Computed properties of PbWF6 (P312)

PbWF6 was built from SrMoF6 (P312) by replacing Mo by W, then replacing Sr by Pb.

Method
We optimised the atoms and lattice with plane-wave r2SCAN in our DFT code, keeping the symmetry. For comparison we relaxed it with PBEsol (our DFT code) and r2SCAN+SOC (our DFT code).

Computing times, on virtual CPUs of a shared AMD EPYC server
Method | k-points | One run
r2SCAN (our DFT code) | 8×8×7 | 54 s on 1 CPU
PBEsol (our DFT code) | 8×8×7 | 44 s on 1 CPU
r2SCAN+SOC (our DFT code) | 8×8×7 | 2 min on 1 CPU
SCAN+rVV10 (VASP) | 8×8×7 | not given
HSE06 (VASP) | 5×5×4 | not given
One run is the wall time to compute the 8-atom cell from scratch, at fixed geometry with those k-points, plus any analysis of its bands, orbitals and charges, which differs between methods.

The density of states is a broadened average over interpolated bands, and can be 20% or more from the value at the Fermi level itself.

Properties
Property | r2SCAN | PBEsol | r2SCAN+SOC
Formation energy (eV/atom) | −2.432 | −2.246 | −2.422
Volume per atom (Å³) | 16.95 | 17.21 | 17.15
Bulk modulus (GPa) | n/a | 25 | n/a
Density of states at E_F (states/eV per atom) | 1.75 | 1.70 | 1.11
Shear modulus (GPa) | n/a | 7 | n/a

It has no band gap in r2SCAN, and the states at the Fermi level are mainly W d. LDA in the program VASP disagrees on the volume per atom, giving 15.54 Å³. The hybrid HISS in our DFT code has no result, as its electronic state failed the program's own checks. The hybrid HSE06 in our DFT code has no result, as its electronic state failed the program's own checks.

Stability
At 0 K, r2SCAN finds it unstable, with imaginary vibration at the zone centre (down to 31i cm⁻¹), though PBEsol finds no imaginary vibration at the zone centre.

Structure
The crystal is trigonal (P312). Its primitive cell in fractional coordinates:
a, b, c = 5.309, 5.309, 5.556 Å; α, β, γ = 90°, 90°, 120°
F 0.0383 0.3772 0.2846
F 0.6228 0.6611 0.2846
F 0.3389 0.9617 0.2846
F 0.6228 0.9617 0.7154
F 0.3389 0.3772 0.7154
F 0.0383 0.6611 0.7154
Pb 0 0 0
W 0.3333 0.6667 0.5